Trigonal Hf3Pt2S7Se3 from first principles

Hf3Pt2S7Se3 was built from Sn3Pt2S7Se3 (P3m1; itself made from SnS2 by substitution) by replacing Sn by Hf.

Method
VASP relaxed the cell in HSE06+D3, with PBE PAW potentials (S, Se, Hf_pv, Pt), a 450 eV cutoff, Gaussian smearing of 0.02 eV, 25% exact exchange screened at 0.2 1/Å, and energies, forces and stresses corrected to twice the k-points along each axis by r2SCAN's change. A copy was also relaxed with r2SCAN+D3(BJ) (VASP).

Computing times, on virtual CPUs of a shared Intel Xeon server
Method | k-points | One run
HSE06+D3 (VASP) | 4×4×1 | not given
r2SCAN+D3(BJ) (VASP) | 7×7×1 | not given
GLLB-SC (GPAW) | 7×7×1 | 3 min on 2 CPUs
v2-sregTM (VASP) | 7×7×1 | not given
r2SCAN+rVV10 (VASP) | 7×7×1 | not given
r2SCAN0 (VASP) | 4×4×1 | not given
One run is the wall time to compute the 15-atom cell from scratch, at fixed geometry with those k-points, plus any analysis of its bands, orbitals and charges, which differs between methods. Semilocal runs correct the energies, forces and stresses of HSE06+D3 (VASP) for a coarse k-mesh, and a single run's time leaves them out.

Spin-orbit coupling is left out of the properties listed below, though the crystal holds Pt. The formation energy's elemental references include the S8 molecule. HSE06+D3 (VASP): In tests on layered crystals, this functional mostly had a layer's own lattice within 1%, but put the layers 2 to 3% too far apart. The HSE06+D3 k-mesh is coarse, which can put its gap about 0.05 eV off.

Structure
The crystal is trigonal (P3m1). Its primitive cell in extended XYZ format, in Å:
15
Lattice="3.6139 0 0 -1.807 3.1298 0 0 0 29.067" pbc="T T T"
S 0 2.087 1.261
S 1.807 1.043 10.641
S 0 2.087 12.973
S 1.807 1.043 15.956
S 0 2.087 18.824
S 1.807 1.043 21.817
S 1.807 1.043 27.458
Se 1.807 1.043 4.453
Se 0 2.087 7.667
Se 0 2.087 24.321
Hf 0 0 28.896
Hf 0 0 6.062
Hf 0 0 17.393
Pt 0 0 11.807
Pt 0 0 23.006

Properties
Property | Method and value
Band gap (eV) | HSE06+D3 gives 0.66, r2SCAN+D3(BJ) gives 0.35
Formation energy (eV/atom) | r2SCAN+D3(BJ) gives −1.254
Volume per atom (Å³) | HSE06+D3 gives 21.92, r2SCAN+D3(BJ) gives 21.64

In HSE06+D3 the gap is indirect; the valence edge is mainly Se p; the conduction edge is mainly Hf d. In VASP, rev-vdW-DF2 gives a band gap of 0.02 eV (while in Quantum ESPRESSO it gives 0.12 eV). r2SCAN0 typically makes a semiconductor's gap 0.7 eV too wide. The hybrid r2SCAN0 in the program VASP disagrees on the band gap, giving 1.67 eV. Local-orbital LDA in the program GPAW disagrees on the band gap, giving 0.00 eV.

Stability
At 0 K, the machine-learned potential PET-MAD-S 1.6+D3(BJ) finds no imaginary vibration in a supercell of 60 atoms.